Relaxed structures: In4AlP4Sb

In In4AlP4Sb, a fraction x of the In atoms was replaced by Ga. Every composition used one cell of 20 atoms with 8 of these sites, and the atoms and the lattice relaxed.

In4AlP4Sb (Cm), relaxed in r2SCAN (VASP):
{"group": "Cm", "cell": {"a": 7.24, "b": 4.215, "c": 17.438, "beta": 97.76}, "sites": [["Al", "2a", 0.1027, 0.5, 0.8086], ["In", "2a", 0.2095, 0, 0.6233], ["In", "2a", 0.296, 0.5, 0.3871], ["In", "2a", 0.3971, 0, 0.1903], ["In", "2a", 0.498, 0.5, 0.9938], ["P", "2a", 0.0469, 0, 0.1417], ["P", "2a", 0.1478, 0.5, 0.9449], ["P", "2a", 0.2566, 0, 0.7709], ["P", "2a", 0.446, 0, 0.3387], ["Sb", "2a", 0.3494, 0.5, 0.5508]]}

In4AlP4Sb (Cm), relaxed in PBEsol (VASP):
{"group": "Cm", "cell": {"a": 7.21, "b": 4.201, "c": 17.348, "beta": 97.74}, "sites": [["Al", "2a", 0.3974, 0, 0.1919], ["In", "2a", 0.0018, 0, 0.0062], ["In", "2a", 0.1029, 0.5, 0.8097], ["In", "2a", 0.2042, 0, 0.6129], ["In", "2a", 0.2904, 0.5, 0.3767], ["P", "2a", 0.0542, 0.5, 0.6613], ["P", "2a", 0.2434, 0.5, 0.229], ["P", "2a", 0.352, 0, 0.0548], ["P", "2a", 0.4531, 0.5, 0.8582], ["Sb", "2a", 0.1506, 0, 0.4494]]}

In7GaAl2P8Sb2 (Pm), relaxed in PBEsol (VASP):
{"group": "Pm", "cell": {"a": 7.164, "b": 4.164, "c": 17.227, "beta": 97.82}, "sites": [["Al", "1a", 0.6071, 0, 0.8109], ["Al", "1b", 0.1015, 0.5, 0.8136], ["Ga", "1a", 0.9975, 0, 0.9933], ["In", "1a", 0.209, 0, 0.6281], ["In", "1a", 0.3926, 0, 0.1879], ["In", "1a", 0.796, 0, 0.3833], ["In", "1b", 0.295, 0.5, 0.3874], ["In", "1b", 0.4965, 0.5, 0.993], ["In", "1b", 0.7105, 0.5, 0.6232], ["In", "1b", 0.8984, 0.5, 0.1843], ["P", "1a", 0.0444, 0, 0.1325], ["P", "1a", 0.2585, 0, 0.7767], ["P", "1a", 0.4435, 0, 0.3375], ["P", "1a", 0.6643, 0, 0.9488], ["P", "1b", 0.1351, 0.5, 0.952], ["P", "1b", 0.5461, 0.5, 0.1415], ["P", "1b", 0.7574, 0.5, 0.7714], ["P", "1b", 0.9469, 0.5, 0.3341], ["Sb", "1a", 0.852, 0, 0.5484], ["Sb", "1b", 0.3476, 0.5, 0.552]]}

In2Ga2AlP4Sb (Pm), relaxed in PBEsol (VASP):
{"group": "Pm", "cell": {"a": 7.043, "b": 4.055, "c": 16.834, "beta": 98.18}, "sites": [["Al", "1a", 0.6027, 0, 0.8082], ["Al", "1b", 0.1021, 0.5, 0.8081], ["Ga", "1a", 0.0029, 0, 0.9958], ["Ga", "1a", 0.1988, 0, 0.6211], ["Ga", "1a", 0.3962, 0, 0.1925], ["Ga", "1a", 0.792, 0, 0.3808], ["In", "1b", 0.2962, 0.5, 0.3894], ["In", "1b", 0.4974, 0.5, 0.9984], ["In", "1b", 0.7116, 0.5, 0.6196], ["In", "1b", 0.8985, 0.5, 0.1895], ["P", "1a", 0.0628, 0, 0.1385], ["P", "1a", 0.2525, 0, 0.7639], ["P", "1a", 0.4551, 0, 0.3355], ["P", "1a", 0.6651, 0, 0.95], ["P", "1b", 0.1379, 0.5, 0.9495], ["P", "1b", 0.5353, 0.5, 0.1498], ["P", "1b", 0.7576, 0.5, 0.7698], ["P", "1b", 0.9356, 0.5, 0.3416], ["Sb", "1a", 0.8597, 0, 0.5406], ["Sb", "1b", 0.3399, 0.5, 0.5573]]}

InGa3AlP4Sb (Pm), relaxed in PBEsol (VASP):
{"group": "Pm", "cell": {"a": 6.951, "b": 4.004, "c": 16.526, "beta": 98.17}, "sites": [["Al", "1a", 0.603, 0, 0.8075], ["Al", "1b", 0.1027, 0.5, 0.808], ["Ga", "1a", 0.2083, 0, 0.6211], ["Ga", "1a", 0.9968, 0, 0.9954], ["Ga", "1b", 0.2919, 0.5, 0.3879], ["Ga", "1b", 0.5015, 0.5, 0.9956], ["Ga", "1b", 0.6991, 0.5, 0.62], ["Ga", "1b", 0.8993, 0.5, 0.1872], ["In", "1a", 0.3951, 0, 0.1906], ["In", "1a", 0.7997, 0, 0.3881], ["P", "1a", 0.0339, 0, 0.1394], ["P", "1a", 0.2561, 0, 0.7644], ["P", "1a", 0.4344, 0, 0.3455], ["P", "1a", 0.6508, 0, 0.9513], ["P", "1b", 0.152, 0.5, 0.953], ["P", "1b", 0.5624, 0.5, 0.1398], ["P", "1b", 0.754, 0.5, 0.7636], ["P", "1b", 0.9588, 0.5, 0.3322], ["Sb", "1a", 0.854, 0, 0.5584], ["Sb", "1b", 0.3463, 0.5, 0.5509]]}

Ga4AlP4Sb (Cm), relaxed in r2SCAN (VASP):
{"group": "Cm", "cell": {"a": 6.836, "b": 3.959, "c": 16.309, "beta": 97.99}, "sites": [["Al", "2a", 0.1015, 0.5, 0.8069], ["Ga", "2a", 0, 0, 0.0002], ["Ga", "2a", 0.2047, 0, 0.616], ["Ga", "2a", 0.2961, 0.5, 0.3854], ["Ga", "2a", 0.3986, 0, 0.1926], ["P", "2a", 0.0495, 0, 0.1464], ["P", "2a", 0.1508, 0.5, 0.9534], ["P", "2a", 0.2528, 0, 0.7615], ["P", "2a", 0.4471, 0, 0.339], ["Sb", "2a", 0.3488, 0.5, 0.5487]]}

Ga4AlP4Sb (Cm), relaxed in PBEsol (VASP):
{"group": "Cm", "cell": {"a": 6.804, "b": 3.966, "c": 16.259, "beta": 97.81}, "sites": [["Al", "2a", 0.3972, 0, 0.1921], ["Ga", "2a", 0.1023, 0.5, 0.8078], ["Ga", "2a", 0.2049, 0, 0.6167], ["Ga", "2a", 0.2928, 0.5, 0.3834], ["Ga", "2a", 0.4999, 0.5, 0.9995], ["P", "2a", 0.0535, 0.5, 0.6611], ["P", "2a", 0.2467, 0.5, 0.2381], ["P", "2a", 0.349, 0, 0.0454], ["P", "2a", 0.4513, 0.5, 0.8532], ["Sb", "2a", 0.1523, 0, 0.4527]]}
